Relaxed structures: AgCu2Al4

In AgCu2Al4, one Al atom in 16 (next to 12 Al) was replaced by Zn or Hg. All runs used one cell of 28 atoms, in which the atoms and the lattice relaxed.

AgCu2Al4 (R-3m), relaxed in HSE06:
{"group": "R-3m", "cell": {"a": 2.802, "c": 46.945}, "sites": [["Ag", "3a", 0, 0, 0], ["Al", "6c", 0, 0, 0.1411], ["Al", "6c", 0, 0, 0.4238], ["Cu", "6c", 0, 0, 0.2854]]}

Zn substituting for Al (next to 12 Al) in AgCu2Al4 (R-3m), 1 in 16, relaxed in r2SCAN:
{"group": "R3m", "cell": {"a": 5.57, "c": 46.143}, "sites": [["Ag", "3a", 0, 0, 0.0001], ["Ag", "9b", 0.0001, 0.5, 0.0001], ["Al", "3a", 0, 0, 0.4238], ["Al", "3a", 0, 0, 0.5762], ["Al", "3a", 0, 0, 0.8586], ["Al", "9b", 0.0001, 0.5, 0.5761], ["Al", "9b", 0.0003, 0.5001, 0.141], ["Al", "9b", 0.0004, 0.5002, 0.424], ["Al", "9b", 0.1667, 0.3334, 0.1918], ["Cu", "3a", 0, 0, 0.2854], ["Cu", "3a", 0, 0, 0.7147], ["Cu", "9b", 0.0005, 0.5003, 0.7148], ["Cu", "9b", 0.1668, 0.3336, 0.6188], ["Zn", "3a", 0, 0, 0.1413]]}

Zn substituting for Al (next to 12 Al) in AgCu2Al4 (R-3m), 1 in 16, relaxed in PBEsol:
{"group": "R3m", "cell": {"a": 5.567, "c": 46.011}, "sites": [["Ag", "3a", 0, 0, 0.9999], ["Ag", "9b", 0.1667, 0.3334, 0.3332], ["Al", "3a", 0, 0, 0.1411], ["Al", "3a", 0, 0, 0.4232], ["Al", "3a", 0, 0, 0.5769], ["Al", "9b", 0.1667, 0.3335, 0.7565], ["Al", "9b", 0.1668, 0.3335, 0.9099], ["Al", "9b", 0.1668, 0.3335, 0.4747], ["Al", "9b", 0.1668, 0.3336, 0.1926], ["Cu", "3a", 0, 0, 0.2859], ["Cu", "3a", 0, 0, 0.714], ["Cu", "9b", 0.0001, 0.5, 0.7139], ["Cu", "9b", 0.167, 0.334, 0.6192], ["Zn", "3a", 0, 0, 0.859]]}

Zn substituting for Al (next to 12 Al) in AgCu2Al4 (R-3m), 1 in 16, relaxed in HSE06:
{"group": "R3m", "cell": {"a": 5.621, "c": 46.626}, "sites": [["Ag", "3a", 0, 0, 0.0002], ["Ag", "9b", 0.0001, 0.5, 0.0001], ["Al", "3a", 0, 0, 0.4239], ["Al", "3a", 0, 0, 0.5761], ["Al", "3a", 0, 0, 0.8585], ["Al", "9b", 0.0002, 0.5001, 0.5761], ["Al", "9b", 0.0005, 0.5002, 0.1409], ["Al", "9b", 0.0005, 0.5002, 0.4241], ["Al", "9b", 0.1669, 0.3337, 0.1919], ["Cu", "3a", 0, 0, 0.2853], ["Cu", "3a", 0, 0, 0.7147], ["Cu", "9b", 0, 0.5, 0.7148], ["Cu", "9b", 0.1668, 0.3337, 0.6187], ["Zn", "3a", 0, 0, 0.1414]]}

Hg substituting for Al (next to 12 Al) in AgCu2Al4 (R-3m), 1 in 16, relaxed in r2SCAN:
{"group": "R3m", "cell": {"a": 5.606, "c": 46.408}, "sites": [["Ag", "3a", 0, 0, 0.9995], ["Ag", "9b", 0.167, 0.3339, 0.3336], ["Al", "3a", 0, 0, 0.1413], ["Al", "3a", 0, 0, 0.4224], ["Al", "3a", 0, 0, 0.5765], ["Al", "9b", 0.0061, 0.5031, 0.1398], ["Al", "9b", 0.1668, 0.3336, 0.1928], ["Al", "9b", 0.1672, 0.3344, 0.7567], ["Al", "9b", 0.1694, 0.3387, 0.9109], ["Cu", "3a", 0, 0, 0.2867], ["Cu", "3a", 0, 0, 0.7147], ["Cu", "9b", 0.003, 0.5015, 0.2858], ["Cu", "9b", 0.0039, 0.5019, 0.7142], ["Hg", "3a", 0, 0, 0.8579]]}

Hg substituting for Al (next to 12 Al) in AgCu2Al4 (R-3m), 1 in 16, relaxed in PBEsol:
{"group": "R3m", "cell": {"a": 5.603, "c": 46.256}, "sites": [["Ag", "3a", 0, 0, 0.0005], ["Ag", "9b", 0.0006, 0.5003, 0.9997], ["Al", "3a", 0, 0, 0.4229], ["Al", "3a", 0, 0, 0.5783], ["Al", "3a", 0, 0, 0.8589], ["Al", "9b", 0.0003, 0.5001, 0.1402], ["Al", "9b", 0.0011, 0.5006, 0.5773], ["Al", "9b", 0.0049, 0.5024, 0.4218], ["Al", "9b", 0.1695, 0.3389, 0.1937], ["Cu", "3a", 0, 0, 0.286], ["Cu", "3a", 0, 0, 0.7128], ["Cu", "9b", 0.1682, 0.3365, 0.047], ["Cu", "9b", 0.1686, 0.3373, 0.6198], ["Hg", "3a", 0, 0, 0.1419]]}
